Relaxed structures: Cs5RbCl6

One point defect at a time was put into Cs5RbCl6: Cl vacancy (site 1 of 3); Cs vacancy (site 1 of 3); H interstitial. The perfect cell has 36 atoms. Its lattice was held, and the atoms relaxed.

A neutral Cl vacancy (site 1 of 3) in Cs5RbCl6 (P-3m1), 36-atom cell, spin-polarized, relaxed in PBEsol:
{"group": "P31m", "cell": {"a": 8.369, "c": 23.723}, "sites": [["Cl", "1a", 0, 0, 0.2453], ["Cl", "2b", "1/3", "2/3", 0.2453], ["Cl", "2b", "1/3", "2/3", 0.7547], ["Cl", "3c", 0, 0.332, 0.584], ["Cl", "3c", 0, 0.3336, 0.0761], ["Cl", "3c", 0, 0.6662, 0.4146], ["Cl", "3c", 0, 0.6678, 0.9253], ["Cs", "1a", 0, 0, 0.4992], ["Cs", "2b", "1/3", "2/3", 0.4993], ["Cs", "3c", 0, 0.3333, 0.33], ["Cs", "3c", 0, 0.3377, 0.8409], ["Cs", "3c", 0, 0.6621, 0.6685], ["Cs", "3c", 0, 0.6668, 0.1607], ["Rb", "1a", 0, 0, 0.0006], ["Rb", "2b", "1/3", "2/3", 0.0008]]}

A neutral Cs vacancy (site 1 of 3) in Cs5RbCl6 (P-3m1), 36-atom cell, spin-polarized, relaxed in PBEsol:
{"group": "P31m", "cell": {"a": 8.369, "c": 23.723}, "sites": [["Cl", "1a", 0, 0, 0.4126], ["Cl", "1a", 0, 0, 0.9272], ["Cl", "2b", "1/3", "2/3", 0.4146], ["Cl", "2b", "1/3", "2/3", 0.9249], ["Cl", "3c", 0, 0.333, 0.2451], ["Cl", "3c", 0, 0.352, 0.7597], ["Cl", "3c", 0, 0.6481, 0.5799], ["Cl", "3c", 0, 0.6674, 0.0759], ["Cs", "1a", 0, 0, 0.1605], ["Cs", "2b", "1/3", "2/3", 0.1604], ["Cs", "2b", "1/3", "2/3", 0.6697], ["Cs", "3c", 0, 0.3263, 0.5003], ["Cs", "3c", 0, 0.665, 0.3301], ["Cs", "3c", 0, 0.6739, 0.8393], ["Rb", "3c", 0, 0.3356, 0.0001]]}

A neutral H interstitial in Cs5RbCl6 (P-3m1), 36-atom cell, spin-polarized, relaxed in PBEsol:
{"group": "P31m", "cell": {"a": 8.369, "c": 23.723}, "sites": [["Cl", "1a", 0, 0, 0.0755], ["Cl", "1a", 0, 0, 0.585], ["Cl", "2b", "1/3", "2/3", 0.0755], ["Cl", "2b", "1/3", "2/3", 0.5858], ["Cl", "3c", 0, 0.3302, 0.4151], ["Cl", "3c", 0, 0.3333, 0.9246], ["Cl", "3c", 0, 0.6648, 0.245], ["Cl", "3c", 0, 0.6665, 0.7551], ["Cs", "1a", 0, 0, 0.3281], ["Cs", "1a", 0, 0, 0.8398], ["Cs", "2b", "1/3", "2/3", 0.3305], ["Cs", "2b", "1/3", "2/3", 0.8398], ["Cs", "3c", 0, 0.3328, 0.6703], ["Cs", "3c", 0, 0.3331, 0.1602], ["Cs", "3c", 0, 0.6642, 0.5007], ["H", "1a", 0, 0, 0.4532], ["Rb", "3c", 0, 0.6666, 0]]}
